Relaxed structures: Y2Ir4RhB4

The amount of C in Y2Ir4RhB4 was varied, by putting it in place of one B atom in cells of 33 and 11 atoms. In each cell the atoms and the lattice relaxed.

C substituting for B in Y2Ir4RhB4 (Fmmm), 8.33% C, relaxed in r2SCAN:
33
Lattice="0 4.8654 -5.6537 0 4.8559 5.6456 8.2106 4.8607 -0.004" pbc="T T T"
Ir 1.366 7.267 -2.823
Ir 4.108 7.267 -2.823
Ir 6.849 7.29 -2.831
Y 2.737 9.732 -1.668
Y 0.012 4.854 -1.587
Y 5.462 4.854 -1.587
B 0.012 1.514 -1.519
B 2.737 3.395 -1.482
B 2.737 6.347 -1.5
B 0.002 8.197 -1.509
B 5.472 8.197 -1.509
B 5.462 11.235 -1.527
Ir 1.364 2.439 -0.011
Ir 1.379 7.292 0.003
Ir 4.095 7.292 0.003
Ir 6.838 7.288 -0.009
Rh 5.467 9.723 -0.027
Ir 6.846 12.149 -0.013
Rh 2.737 4.885 0.112
B 2.737 3.285 1.497
C 2.737 6.419 1.506
B 8.198 6.364 1.495
B 5.495 8.229 1.496
Y 2.737 9.741 1.539
B 5.486 11.225 1.491
B 8.19 13.089 1.492
Y 5.515 4.848 1.608
Y 8.169 9.709 1.604
Ir 1.385 7.299 2.8
Ir 4.089 7.299 2.8
Ir 6.835 7.286 2.818
Rh 0.007 4.858 5.627
Ir 4.109 7.295 5.635

C substituting for B in Y2Ir4RhB4 (Fmmm), 8.33% C, relaxed in PBEsol:
33
Lattice="0 4.8362 -5.6256 0 4.8238 5.615 8.1638 4.83 -0.0053" pbc="T T T"
Ir 1.358 7.211 -2.806
Ir 4.085 7.211 -2.806
Ir 6.811 7.244 -2.82
Y 2.721 9.669 -1.676
Y 0.009 4.825 -1.576
Y 5.433 4.825 -1.576
B 0.014 1.493 -1.519
B 2.721 3.403 -1.479
B 2.721 6.266 -1.501
B 0.003 8.159 -1.513
B 5.44 8.159 -1.513
B 5.428 11.153 -1.529
Ir 1.357 2.425 -0.012
Ir 4.086 2.425 -0.012
Ir 1.37 7.244 0.003
Ir 4.072 7.244 0.003
Ir 6.799 7.242 -0.011
Rh 5.434 9.661 -0.035
Ir 6.808 12.072 -0.016
Rh 2.721 4.856 0.133
B 2.721 3.269 1.501
B 8.151 6.303 1.491
C 2.721 6.391 1.492
B 5.465 8.196 1.492
Y 2.721 9.68 1.517
B 5.455 11.133 1.486
B 8.141 13.026 1.487
Y 5.482 4.814 1.604
Y 8.124 9.644 1.599
Ir 6.795 7.238 2.8
Ir 1.377 7.261 2.785
Ir 4.065 7.261 2.785
Rh 0.008 4.825 5.59

C substituting for B in Y2Ir4RhB4 (Fmmm), 8.33% C, relaxed in HSE06:
33
Lattice="0 4.8436 -5.6299 0 4.8321 5.6201 8.1927 4.8378 -0.0049" pbc="T T T"
Ir 1.363 7.231 -2.811
Ir 4.099 7.231 -2.811
Ir 6.835 7.256 -2.821
Y 2.731 9.69 -1.662
Y 0.009 4.83 -1.581
Y 5.453 4.83 -1.581
B 0.012 1.511 -1.509
B 2.731 3.377 -1.469
B 2.731 6.317 -1.49
B 0 8.154 -1.5
B 5.461 8.154 -1.5
B 5.449 11.186 -1.519
Ir 1.361 2.429 -0.01
Ir 4.1 2.429 -0.01
Ir 1.377 7.254 0.004
Ir 4.085 7.254 0.004
Ir 6.822 7.253 -0.011
Rh 5.453 9.676 -0.03
Ir 6.832 12.091 -0.016
Rh 2.731 4.865 0.118
B 2.731 3.265 1.488
B 8.18 6.337 1.482
C 2.731 6.408 1.483
B 5.484 8.188 1.484
Y 2.731 9.694 1.528
B 5.475 11.175 1.477
B 8.17 13.026 1.479
Y 5.503 4.824 1.602
Y 8.151 9.662 1.597
Ir 1.383 7.266 2.786
Ir 4.079 7.266 2.786
Ir 6.82 7.25 2.804
Rh 0.009 4.833 5.6

C substituting for B in Y2Ir4RhB4 (Fmmm), 25% C, relaxed in r2SCAN:
11
Lattice="5.4539 0 0 -2.7269 -4.8911 0.0078 2.7269 0.0093 -5.6048" pbc="T T T"
Rh 0 -4.852 -5.518
C 5.454 -3.357 -4.084
B 2.727 -1.534 -4.114
Y 2.727 -4.882 -4.016
Ir 1.351 -2.459 -2.81
Ir 4.103 -2.459 -2.81
Y 2.727 -0.006 -1.641
B 2.727 -3.403 -1.512
B 0 -1.482 -1.471
Ir 1.374 -2.434 0
Ir 4.079 -2.434 0

C substituting for B in Y2Ir4RhB4 (Fmmm), 25% C, relaxed in PBEsol:
11
Lattice="5.4219 0 0 -2.711 -4.8612 0.0121 2.711 0.0142 -5.5725" pbc="T T T"
Rh 0 -4.818 -5.471
C 5.422 -3.317 -4.072
B 2.711 -1.507 -4.076
Y 5.422 0.006 -4.004
Ir 1.343 -2.444 -2.786
Ir 4.079 -2.444 -2.786
Y 2.711 -0.003 -1.635
B 2.711 -3.416 -1.51
B 0 -1.446 -1.473
Ir 1.365 -2.423 0.005
Ir 4.057 -2.423 0.005

C substituting for B in Y2Ir4RhB4 (Fmmm), 25% C, relaxed in HSE06:
11
Lattice="5.4377 0 0 -2.7188 -4.8695 0.0117 2.7188 0.0137 -5.578" pbc="T T T"
Rh 0 -4.825 -5.484
C 5.438 -3.315 -4.083
B 2.719 -1.519 -4.091
Y 5.438 0.007 -3.999
Ir 1.347 -2.448 -2.794
Ir 4.091 -2.448 -2.794
Y 2.719 -0.003 -1.635
B 2.719 -3.392 -1.503
B 0 -1.477 -1.46
Ir 1.37 -2.429 0.006
Ir 4.067 -2.429 0.006
